Relaxed structures: TiWAlC

In TiWAlC, every Al atom was replaced by Ru, Hf or Ta. Each began in the structure of TiWAlC, and the atoms and the lattice relaxed within its symmetry.

TiWHfC (P-6m2), unstable to distortion according to a learned potential, relaxed in r2SCAN:
{"group": "P-6m2", "cell": {"a": 3.038, "c": 14.944}, "sites": [["C", "2g", 0, 0, 0.248], ["Hf", "1d", "1/3", "2/3", 0.5], ["Hf", "1e", "2/3", "1/3", 0], ["Ti", "2i", "2/3", "1/3", 0.3272], ["W", "2h", "1/3", "2/3", 0.1669]]}

TiWHfC (P-6m2), unstable to distortion according to a learned potential, relaxed in PBEsol:
{"group": "P-6m2", "cell": {"a": 3.014, "c": 14.883}, "sites": [["C", "2g", 0, 0, 0.249], ["Hf", "1d", "1/3", "2/3", 0.5], ["Hf", "1e", "2/3", "1/3", 0], ["Ti", "2i", "2/3", "1/3", 0.3275], ["W", "2h", "1/3", "2/3", 0.1682]]}

TiWTaC (P-6m2), unstable to distortion according to a learned potential, relaxed in PBEsol:
{"group": "P-6m2", "cell": {"a": 2.953, "c": 14.665}, "sites": [["C", "2g", 0, 0, 0.2505], ["Ta", "1d", "1/3", "2/3", 0.5], ["Ta", "1e", "2/3", "1/3", 0], ["Ti", "2i", "2/3", "1/3", 0.3319], ["W", "2h", "1/3", "2/3", 0.1667]]}

TiWRuC (P-6m2), held on the lattice of TiWAlC, relaxed in r2SCAN:
{"group": "P-6m2", "cell": {"a": 3.007, "c": 13.639}, "sites": [["C", "2g", 0, 0, 0.2525], ["Ru", "1d", "1/3", "2/3", 0.5], ["Ru", "1e", "2/3", "1/3", 0], ["Ti", "2i", "2/3", "1/3", 0.3443], ["W", "2h", "1/3", "2/3", 0.161]]}

TiWRuC (P-6m2), held on the lattice of TiWAlC, relaxed in PBEsol:
{"group": "P-6m2", "cell": {"a": 3.0, "c": 13.546}, "sites": [["C", "2g", 0, 0, 0.2527], ["Ru", "1d", "1/3", "2/3", 0.5], ["Ru", "1e", "2/3", "1/3", 0], ["Ti", "2i", "2/3", "1/3", 0.3439], ["W", "2h", "1/3", "2/3", 0.1613]]}
